Relaxed structures: EuSrO2

The Sr and Eu atoms of EuSrO2 were arranged in different patterns on the sites that they share. All patterns used one cell of 12 atoms with 6 of these sites, and the atoms and the lattice relaxed.

EuSrO2 (P4/mmm), spin-polarized, relaxed in PBE:
{"group": "P4/mmm", "cell": {"a": 3.627, "c": 5.142}, "sites": [["Eu", "1d", 0.5, 0.5, 0.5], ["O", "1b", 0, 0, 0.5], ["O", "1c", 0.5, 0.5, 0], ["Sr", "1a", 0, 0, 0]]}

EuSrO2 (Pm), spin-polarized, relaxed in PBE:
{"group": "Pm", "cell": {"a": 6.282, "b": 3.622, "c": 8.904, "beta": 90.01}, "sites": [["Eu", "1a", 0.4995, 0, 0.4981], ["Eu", "1b", 0.0007, 0.5, 0.4991], ["Eu", "1b", 0.333, 0.5, 0.1694], ["O", "1a", 0.1703, 0, 0.3347], ["O", "1a", 0.4961, 0, 0.0044], ["O", "1a", 0.8332, 0, 0.6611], ["O", "1b", 0.0042, 0.5, 0.0018], ["O", "1b", 0.3335, 0.5, 0.6609], ["O", "1b", 0.6627, 0.5, 0.3372], ["Sr", "1a", 0.1672, 0, 0.833], ["Sr", "1a", 0.8335, 0, 0.1679], ["Sr", "1b", 0.6662, 0.5, 0.8323]]}
